Relaxed structures: BaSe3

One point defect at a time was put into BaSe3: Se vacancy (site 1 of 3); Se vacancy (site 2 of 3); Ba vacancy. The perfect cell has 32 atoms. Its lattice was held, and the atoms relaxed.

A neutral Se vacancy (site 1 of 3) in BaSe3 (Pc), 32-atom cell, relaxed in PBEsol:
31
Lattice="-10.3434 0 0.1914 5.0145 7.7708 -6.1519 5.0145 -7.7708 -6.1519" pbc="T T T"
Ba 2.229 -1.891 -9.234
Ba 7.259 -1.687 -9.204
Se 4.528 0.542 -9.222
Se -1.278 1.178 -9.152
Se 2.366 1.533 -8.994
Se 4.792 -3.165 -7.745
Se -0.448 -3.058 -7.737
Se 4.909 4.612 -7.742
Se -0.326 4.669 -7.622
Se 2.039 -0.746 -6.162
Ba 4.839 1.743 -6.199
Ba -0.171 1.85 -6.088
Se -3.057 7.066 -6.064
Se 2.094 7.071 -6.083
Ba -5.258 -5.954 -5.988
Ba 0.055 -5.844 -6.035
Se -0.265 -1.523 -5.915
Se -3.201 -0.748 -5.925
Se -0.187 6.272 -5.854
Se -5.294 6.191 -5.78
Se -5.43 -1.645 -5.726
Se -2.847 3.039 -4.65
Se -2.64 -4.642 -4.605
Se 2.38 3.197 -4.615
Se 2.733 -4.926 -4.276
Ba 2.456 -1.864 -3.146
Ba -2.741 -1.851 -2.956
Se -0.45 0.711 -3.043
Se -5.627 0.745 -2.881
Se -2.723 1.539 -2.805
Se -7.897 1.573 -2.677

A neutral Se vacancy (site 1 of 3) in BaSe3 (Pc), 32-atom cell, relaxed in r2SCAN (doubtful: it relaxed to a cell whose proportions differ from the given one's by over 8%):
31
Lattice="-11.0553 0 -0.2167 5.1184 7.6368 -6.0737 5.1184 -7.6368 -6.0737" pbc="T T T"
Se -2.035 1.191 -9.337
Ba 2.234 -1.873 -9.224
Ba 7.587 -1.846 -9.105
Se 4.354 0.688 -9.143
Se 2.189 1.649 -9.035
Se -0.66 -3.006 -8.005
Se -0.536 4.63 -7.882
Se 5.039 4.543 -7.842
Se 4.881 -3.136 -7.747
Ba -5.888 1.771 -6.3
Ba -0.384 1.781 -6.294
Ba -5.818 -5.863 -6.217
Se -3.826 -0.862 -6.153
Se -3.746 6.818 -6.164
Ba -0.08 -5.649 -6.091
Se -0.525 -1.642 -6.062
Se 1.729 -0.862 -6.077
Se -5.949 5.921 -6.125
Se 1.801 6.893 -6.061
Se -6.028 -1.745 -6.049
Se -0.436 6.075 -5.997
Se -3.033 -4.599 -4.879
Se -3.147 3.04 -4.944
Se 2.345 3.048 -4.844
Se 2.701 -4.805 -4.314
Ba -8.338 -1.773 -3.218
Ba -2.833 -1.825 -3.113
Se -6.322 0.926 -3.09
Se -0.789 0.856 -3.075
Se -8.561 1.734 -3.086
Se -3.028 1.667 -3.009

A neutral Se vacancy (site 2 of 3) in BaSe3 (Pc), 32-atom cell, relaxed in PBEsol:
31
Lattice="-10.3434 0 0.1914 5.0145 7.7708 -6.1519 5.0145 -7.7708 -6.1519" pbc="T T T"
Ba 7.12 -2.033 -9.251
Ba 2.27 -1.612 -9.218
Se 2.113 1.812 -9.155
Se 4.45 1.022 -9.085
Se -2.879 1.185 -8.405
Se -0.337 -3.081 -7.876
Se 4.913 4.515 -7.87
Se 4.567 -3.135 -7.614
Se -0.443 4.785 -7.49
Ba 4.928 -6.056 -6.245
Se 1.906 -0.598 -6.164
Ba -0.371 1.778 -6.221
Se 2.173 7.028 -6.07
Se -3.143 7.124 -6.118
Ba 0.143 -5.709 -5.965
Se -0.254 -1.645 -5.966
Se -3.124 -0.901 -5.984
Ba -5.153 1.851 -5.901
Se -5.292 6.067 -5.882
Se -0.165 6.414 -5.764
Se -5.458 -1.529 -5.692
Se -2.803 -4.561 -4.927
Se 2.348 3.05 -4.903
Se -2.648 3.184 -4.381
Se 2.787 -4.896 -4.142
Ba 2.407 -1.791 -3.184
Se -0.43 0.611 -3.11
Ba -2.814 -1.987 -2.964
Se 2.415 1.63 -2.989
Se -5.643 0.828 -2.821
Se -2.663 1.487 -2.709

A neutral Se vacancy (site 2 of 3) in BaSe3 (Pc), 32-atom cell, relaxed in r2SCAN (doubtful: it relaxed to a cell whose proportions differ from the given one's by over 8%):
31
Lattice="-11.0553 0 -0.2167 5.1184 7.6368 -6.0737 5.1184 -7.6368 -6.0737" pbc="T T T"
Ba 7.38 -1.956 -9.231
Se 4.299 0.88 -9.234
Ba 2.347 -1.796 -9.116
Se -3.02 1.366 -8.984
Se 2.095 1.757 -9.044
Se -0.676 -2.828 -8.209
Se 5.019 4.612 -7.935
Se -0.608 4.616 -7.75
Se 4.862 -3.281 -7.574
Ba -5.583 1.848 -6.486
Ba -0.239 -5.447 -6.198
Se -3.715 -0.971 -6.198
Ba -0.49 1.672 -6.23
Se -0.55 -1.777 -6.082
Se -6.011 -1.628 -6.087
Se 1.686 7.054 -6.121
Ba -6.153 -6.062 -5.991
Se 1.654 -0.88 -6.007
Se -5.97 5.683 -6.038
Se -0.524 6.191 -5.967
Se -3.873 6.797 -6.04
Se 2.38 2.978 -5.102
Se -3.322 -4.61 -4.95
Se -3.048 3.122 -4.807
Se 2.467 -4.589 -4.353
Se -6.264 1.007 -3.224
Se -8.485 1.872 -3.227
Ba -2.946 -1.871 -3.104
Ba -8.318 -1.65 -3.136
Se -0.833 0.823 -2.941
Se -3.073 1.648 -2.945

A neutral Ba vacancy in BaSe3 (Pc), 32-atom cell, relaxed in PBEsol:
31
Lattice="-10.3434 0 0.1914 5.0145 7.7708 -6.1519 5.0145 -7.7708 -6.1519" pbc="T T T"
Ba 2.336 -1.963 -9.16
Se 4.53 0.659 -9.13
Se -0.612 0.796 -9.074
Ba -2.767 -1.782 -9.004
Se -2.798 1.739 -8.897
Se 2.277 1.545 -8.82
Se 5.02 -3.169 -7.792
Se 4.808 4.697 -7.771
Se -0.285 4.452 -7.602
Se -0.239 -3.114 -7.505
Ba 4.962 -5.983 -6.196
Se 2.206 -0.724 -6.149
Ba 4.717 1.883 -6.114
Se 1.961 7.063 -6.063
Ba -0.369 -6.008 -6.02
Se -3.172 -0.554 -5.993
Se -3.102 6.997 -5.989
Se -0.217 6.021 -5.875
Se -5.293 -1.669 -5.763
Se -0.092 -1.409 -5.848
Se -5.406 6.201 -5.744
Se 2.31 -4.636 -4.85
Se -2.8 3.117 -4.815
Se 2.158 3.139 -4.58
Se -2.849 -4.661 -4.462
Ba 2.491 -1.898 -3.097
Se -0.495 0.667 -3.106
Ba -2.869 -1.765 -2.972
Se -5.634 0.709 -2.912
Se -2.592 1.787 -2.914
Se -7.944 1.581 -2.666

A neutral Ba vacancy in BaSe3 (Pc), 32-atom cell, relaxed in r2SCAN (doubtful: it relaxed to a cell whose proportions differ from the given one's by over 8%):
31
Lattice="-11.0553 0 -0.2167 5.1184 7.6368 -6.0737 5.1184 -7.6368 -6.0737" pbc="T T T"
Ba -3.269 -1.833 -9.306
Ba 2.267 -1.877 -9.157
Se -1.264 0.849 -9.195
Se -3.403 1.792 -9.193
Se 4.256 0.811 -9.06
Se 2.091 1.785 -8.942
Se -0.549 -3.092 -7.904
Se -0.532 4.426 -7.9
Se 4.953 4.638 -7.904
Se 5.022 -3.112 -7.815
Ba -5.852 -5.864 -6.247
Se -3.862 -0.701 -6.195
Ba -5.894 1.951 -6.234
Ba -0.365 -5.849 -6.128
Se -5.969 -1.775 -6.081
Se -5.985 5.893 -6.117
Se -3.779 6.772 -6.143
Se 1.678 6.807 -6.055
Se -0.412 -1.696 -6.002
Se 1.767 -0.878 -6.042
Se -0.463 5.784 -6.006
Se -3.06 3.108 -4.976
Se -3.125 -4.577 -4.863
Se 2.387 -4.534 -4.878
Se 2.312 3.023 -4.764
Ba -8.322 -1.866 -3.199
Ba -2.965 -1.767 -3.14
Se -6.33 0.816 -3.13
Se -0.884 0.817 -2.996
Se -8.521 1.757 -3.039
Se -2.969 1.876 -2.997
